Relaxed structures: TiIr5

One point defect at a time was put into TiIr5: Ti vacancy; Ir-on-Ti antisite; Ir vacancy (site 3 of 3). The perfect cell has 36 atoms. Its lattice was held, and the atoms relaxed.

TiIr5 (Cmmm), relaxed in r2SCAN+D3(BJ)-ATM:
{"group": "Cmmm", "cell": {"a": 3.834, "b": 11.587, "c": 3.838}, "sites": [["Ir", "2c", 0, 0.5, 0.5], ["Ir", "4i", 0, 0.3361, 0], ["Ir", "4j", 0, 0.1677, 0.5], ["Ti", "2a", 0, 0, 0]]}

A neutral Ti vacancy in TiIr5 (Cmmm), 36-atom cell, relaxed in r2SCAN:
{"group": "Cmmm", "cell": {"a": 11.516, "b": 11.606, "c": 7.69}, "sites": [["Ir", "4i", 0, 0.3348, 0], ["Ir", "4j", 0, 0.331, 0.5], ["Ir", "4l", 0, 0.5, 0.252], ["Ir", "8n", 0, 0.1664, 0.2454], ["Ir", "8o", 0.1652, 0, 0.2464], ["Ir", "8p", 0.1693, 0.1675, 0], ["Ir", "8q", 0.1651, 0.1641, 0.5], ["Ir", "16r", 0.167, 0.3329, 0.2518], ["Ti", "2d", 0, 0, 0.5], ["Ti", "4g", 0.1657, 0.5, 0], ["Ti", "4h", 0.1718, 0.5, 0.5]]}

A neutral Ti vacancy in TiIr5 (Cmmm), 36-atom cell, relaxed in PBEsol:
{"group": "Cmmm", "cell": {"a": 11.473, "b": 11.555, "c": 7.652}, "sites": [["Ir", "4i", 0, 0.3344, 0], ["Ir", "4j", 0, 0.331, 0.5], ["Ir", "4l", 0, 0.5, 0.2516], ["Ir", "8n", 0, 0.1662, 0.2458], ["Ir", "8o", 0.1653, 0, 0.2467], ["Ir", "8p", 0.1687, 0.1674, 0], ["Ir", "8q", 0.1655, 0.1645, 0.5], ["Ir", "16r", 0.167, 0.3331, 0.2514], ["Ti", "2d", 0, 0, 0.5], ["Ti", "4g", 0.166, 0.5, 0], ["Ti", "4h", 0.1713, 0.5, 0.5]]}

A neutral Ir-on-Ti antisite in TiIr5 (Cmmm), 36-atom cell, relaxed in r2SCAN:
{"group": "Cmmm", "cell": {"a": 11.516, "b": 11.606, "c": 7.69}, "sites": [["Ir", "2a", 0, 0, 0], ["Ir", "4i", 0, 0.3379, 0], ["Ir", "4j", 0, 0.3332, 0.5], ["Ir", "4l", 0, 0.5, 0.251], ["Ir", "8n", 0, 0.1675, 0.2488], ["Ir", "8o", 0.165, 0, 0.2462], ["Ir", "8p", 0.1703, 0.165, 0], ["Ir", "8q", 0.1659, 0.1618, 0.5], ["Ir", "16r", 0.1667, 0.3329, 0.2517], ["Ti", "2d", 0, 0, 0.5], ["Ti", "4g", 0.1645, 0.5, 0], ["Ti", "4h", 0.1642, 0.5, 0.5]]}

A neutral Ir-on-Ti antisite in TiIr5 (Cmmm), 36-atom cell, relaxed in PBEsol:
{"group": "Cmmm", "cell": {"a": 11.473, "b": 11.555, "c": 7.652}, "sites": [["Ir", "2a", 0, 0, 0], ["Ir", "4i", 0, 0.3372, 0], ["Ir", "4j", 0, 0.3332, 0.5], ["Ir", "4l", 0, 0.5, 0.2507], ["Ir", "8n", 0, 0.1673, 0.2493], ["Ir", "8o", 0.1654, 0, 0.2468], ["Ir", "8p", 0.1696, 0.1652, 0], ["Ir", "8q", 0.1663, 0.1625, 0.5], ["Ir", "16r", 0.1666, 0.3331, 0.2514], ["Ti", "2d", 0, 0, 0.5], ["Ti", "4g", 0.1647, 0.5, 0], ["Ti", "4h", 0.1643, 0.5, 0.5]]}

A neutral Ir vacancy (site 3 of 3) in TiIr5 (Cmmm), 36-atom cell, relaxed in r2SCAN:
{"group": "Amm2", "cell": {"a": 7.69, "b": 11.516, "c": 11.606}, "sites": [["Ir", "2a", 0, 0, 0.1662], ["Ir", "2a", 0, 0, 0.8322], ["Ir", "2b", 0.5, 0, 0.167], ["Ir", "2b", 0.5, 0, 0.5031], ["Ir", "2b", 0.5, 0, 0.8309], ["Ir", "4c", 0.2456, 0, 0.6648], ["Ir", "4c", 0.2532, 0, 0.9977], ["Ir", "4d", 0, 0.1652, 0.6639], ["Ir", "4d", 0, 0.1674, 0.0009], ["Ir", "4d", 0, 0.1708, 0.3326], ["Ir", "4e", 0.5, 0.1648, 0.3335], ["Ir", "4e", 0.5, 0.1674, 0.6657], ["Ir", "4e", 0.5, 0.1691, 0.9991], ["Ir", "8f", 0.2457, 0.1658, 0.4987], ["Ir", "8f", 0.2512, 0.1659, 0.1701], ["Ti", "4c", 0.2419, 0, 0.3377], ["Ti", "8f", 0.2517, 0.1668, 0.8332]]}

A neutral Ir vacancy (site 3 of 3) in TiIr5 (Cmmm), 36-atom cell, relaxed in PBEsol:
{"group": "Amm2", "cell": {"a": 7.652, "b": 11.473, "c": 11.555}, "sites": [["Ir", "2a", 0, 0, 0.1665], ["Ir", "2a", 0, 0, 0.8321], ["Ir", "2b", 0.5, 0, 0.1675], ["Ir", "2b", 0.5, 0, 0.5025], ["Ir", "2b", 0.5, 0, 0.831], ["Ir", "4c", 0.2457, 0, 0.6648], ["Ir", "4c", 0.2529, 0, 0.998], ["Ir", "4d", 0, 0.1653, 0.664], ["Ir", "4d", 0, 0.1673, 0.0008], ["Ir", "4d", 0, 0.1706, 0.3327], ["Ir", "4e", 0.5, 0.165, 0.3335], ["Ir", "4e", 0.5, 0.1672, 0.6657], ["Ir", "4e", 0.5, 0.1688, 0.9991], ["Ir", "8f", 0.2459, 0.166, 0.4989], ["Ir", "8f", 0.2512, 0.1659, 0.1697], ["Ti", "4c", 0.2419, 0, 0.3376], ["Ti", "8f", 0.2515, 0.1667, 0.8332]]}

A neutral Ir vacancy (site 3 of 3) in TiIr5 (Cmmm), 36-atom cell, relaxed in r2SCAN+D3(BJ)-ATM:
{"group": "Amm2", "cell": {"a": 7.675, "b": 11.501, "c": 11.587}, "sites": [["Ir", "2a", 0, 0, 0.1661], ["Ir", "2a", 0, 0, 0.8322], ["Ir", "2b", 0.5, 0, 0.167], ["Ir", "2b", 0.5, 0, 0.5029], ["Ir", "2b", 0.5, 0, 0.8309], ["Ir", "4c", 0.2455, 0, 0.6646], ["Ir", "4c", 0.2534, 0, 0.9978], ["Ir", "4d", 0, 0.1652, 0.6641], ["Ir", "4d", 0, 0.1674, 0.0008], ["Ir", "4d", 0, 0.1705, 0.3326], ["Ir", "4e", 0.5, 0.1648, 0.3335], ["Ir", "4e", 0.5, 0.1673, 0.6657], ["Ir", "4e", 0.5, 0.169, 0.9991], ["Ir", "8f", 0.2456, 0.1658, 0.4988], ["Ir", "8f", 0.2512, 0.1658, 0.1701], ["Ti", "4c", 0.2417, 0, 0.3379], ["Ti", "8f", 0.2517, 0.1668, 0.8332]]}
